Relaxed structures: Ir2PdZn4

One point defect at a time was put into Ir2PdZn4: Pd vacancy; Ir vacancy; Pd interstitial. The perfect cell has 28 atoms. Its lattice was held, and the atoms relaxed.

A neutral Pd vacancy in Ir2PdZn4 (I4/mmm), 28-atom cell, relaxed in r2SCAN:
{"group": "I4/mmm", "cell": {"a": 8.423, "c": 11.844}, "sites": [["Ir", "8f", 0.25, 0.25, 0.25], ["Ir", "8h", 0.2484, 0.2484, 0.5], ["Pd", "2b", 0, 0, 0.5], ["Pd", "4d", 0, 0.5, 0.25], ["Zn", "16n", 0, 0.2418, 0.1205], ["Zn", "16n", 0, 0.25, 0.3738]]}

A neutral Ir vacancy in Ir2PdZn4 (I4/mmm), 28-atom cell, relaxed in r2SCAN:
{"group": "Fmmm", "cell": {"a": 11.844, "b": 11.912, "c": 11.912}, "sites": [["Ir", "4b", 0, 0, 0.5], ["Ir", "8c", 0, 0.25, 0.25], ["Ir", "8f", 0.25, 0.25, 0.25], ["Ir", "8g", 0.2479, 0, 0.5], ["Pd", "8d", 0.25, 0, 0.25], ["Pd", "8h", 0, 0.2495, 0], ["Zn", "32p", 0.1241, 0.1253, 0.3734], ["Zn", "32p", 0.1258, 0.1248, 0.1192]]}

A neutral Pd interstitial in Ir2PdZn4 (I4/mmm), 28-atom cell, relaxed in r2SCAN:
{"group": "I4/mmm", "cell": {"a": 8.423, "c": 11.844}, "sites": [["Ir", "8f", 0.25, 0.25, 0.25], ["Ir", "8h", 0.2475, 0.2475, 0.5], ["Pd", "2b", 0, 0, 0.5], ["Pd", "4c", 0, 0.5, 0], ["Pd", "4e", 0, 0, 0.2529], ["Zn", "16n", 0, 0.2448, 0.1225], ["Zn", "16n", 0, 0.2586, 0.3705]]}
